Computed properties of FePt4Ni3 (P-4m2)

The starting structure is that of Ni3Fe (Pm-3m), with half of the Ni replaced by Pt and half of the Fe replaced by Pt in one ordered arrangement. The last PBEsol run on this cell left a force of 0.38 eV/Å and a stress of 5.2 GPa, so it isn't at rest in the electronic state that this run found. That state may be a false one, with values that are far off.

Quantum ESPRESSO relaxed the cell in PBEsol, with GBRV 1.5 ultrasoft PBEsol pseudopotentials, cutoffs of 45 Ry for the orbitals and 360 Ry for the density, and Gaussian smearing of 0.1 eV. That geometry also served for rSCAN (VASP). A copy was also relaxed with the machine-learned potential MACE-MPA-0.

Computing times, on virtual CPUs of a shared server
Method | k-points | One run
PBEsol (Quantum ESPRESSO) | 11×11×6 | 5.8 min on 16 CPUs
rSCAN (VASP) | 11×11×6 | not given
MACE-MPA-0 | n/a | under 1 s on 1 CPU
One run is the wall time to compute the 8-atom cell from scratch, at fixed geometry with those k-points, plus any analysis of its bands, orbitals and charges, which differs between methods.

The spins were started parallel, and another order may lie lower.

The crystal is tetragonal (P-4m2). Its primitive cell in fractional coordinates:
a, b, c = 3.739, 3.739, 7.427 Å; α, β, γ = 90°, 90°, 90°
Fe 0 0 0.5
Ni 0 0.5 0.2667
Ni 0.5 0.5 0.5
Ni 0.5 0 0.7333
Pt 0 0 0
Pt 0.5 0.5 0
Pt 0.5 0 0.2692
Pt 0 0.5 0.7308

At 0 K, MACE-MPA-0 finds no imaginary vibration in a supercell of 32 atoms. In PBEsol it is unstable against its elements.

Property | Method and value
Formation energy (eV/atom) | PBEsol gives 0.021, MACE-MPA-0 gives −0.122
Spin moment per atom (μB) | PBEsol gives 0.10, rSCAN gives 0.81
Volume per atom (Å³) | PBEsol gives 12.98, MACE-MPA-0 gives 13.66
Bulk modulus (GPa) | MACE-MPA-0 gives 234

It has no band gap in PBEsol, and the states at the Fermi level are mainly Ni d, Fe d and Pt d. In VASP, PBEsol converged to another spin state. With 14×14×7 k-points in place of 11×11×6, PBEsol converged to another spin state. Local-orbital PBE in the program CP2K has no result, as it didn't converge within the allowed steps.